Tetragonal KBiPb2O6 from first principles

This crystal was derived from KLaSn2O6 (I-42m; itself made from SrTiO3 by substitution) by replacing Sn by Hf, then replacing La by Bi, then replacing Hf by Pb.

How was it computed?
r2SCAN: meta-GGA DFT (our DFT code), gave the structure
HSEsol: hybrid DFT (VASP), at the r2SCAN geometry
PBEsol: plane-wave DFT (VASP), relaxed for itself

Computing times, on virtual CPUs of a shared Intel Xeon (Granite Rapids) server
Method | k-points | One run
r2SCAN (our DFT code) | 6×6×6 | 95 s on 1 CPU
r2SCAN (VASP) | 6×6×6 | not given
PBEsol (VASP) | 6×6×6 | not given
r2SCAN+rVV10 (our DFT code) | 6×6×6 | 47 s on 1 CPU
HSEsol (VASP) | 3×3×3 | not given
One run is the wall time to compute the 10-atom cell from scratch, at fixed geometry with those k-points, plus any analysis of its bands, orbitals and charges, which differs between methods.

A machine-learned potential finds that this structure, once disturbed, distorts and gains at least 73 meV per atom. Spin-orbit coupling is left out of the properties listed below, though the crystal holds Bi and Pb.

Where are the atoms?
data_KBiPb2O6
_symmetry_space_group_name_H-M 'I-42m'
_symmetry_Int_Tables_number 121
_cell_length_a 5.848
_cell_length_b 5.848
_cell_length_c 8.602
_cell_angle_alpha 90
_cell_angle_beta 90
_cell_angle_gamma 90
loop_
_atom_site_label
_atom_site_fract_x
_atom_site_fract_y
_atom_site_fract_z
O1 0.3236 0.3236 0.2158
O2 0 0.5 0
K1 0 0 0
Pb1 0 0.5 0.25
Bi1 0 0 0.5

What does the calculation predict?
Property | Method and value
Band gap (eV) | r2SCAN gives 1.19, HSEsol gives 1.68, PBEsol gives 0.95
Formation energy (eV/atom) | r2SCAN gives −1.107, PBEsol gives −1.072
Volume per atom (Å³) | r2SCAN gives 14.71, PBEsol gives 14.74
Harmonic-mean electron mass (m_e) | r2SCAN gives 2.662, PBEsol gives 2.415

In r2SCAN the gap is indirect; the valence edge is mainly O p; the conduction edge is mainly O p and Pb s. Local-orbital PBEsol in the program CP2K disagrees on the harmonic-mean electron mass, giving 0.990 m_e.

What is known of its stability?
At 0 K, the machine-learned potential MACE-MPA-0 finds it unstable, with imaginary vibration at the zone centre (down to 184i cm⁻¹).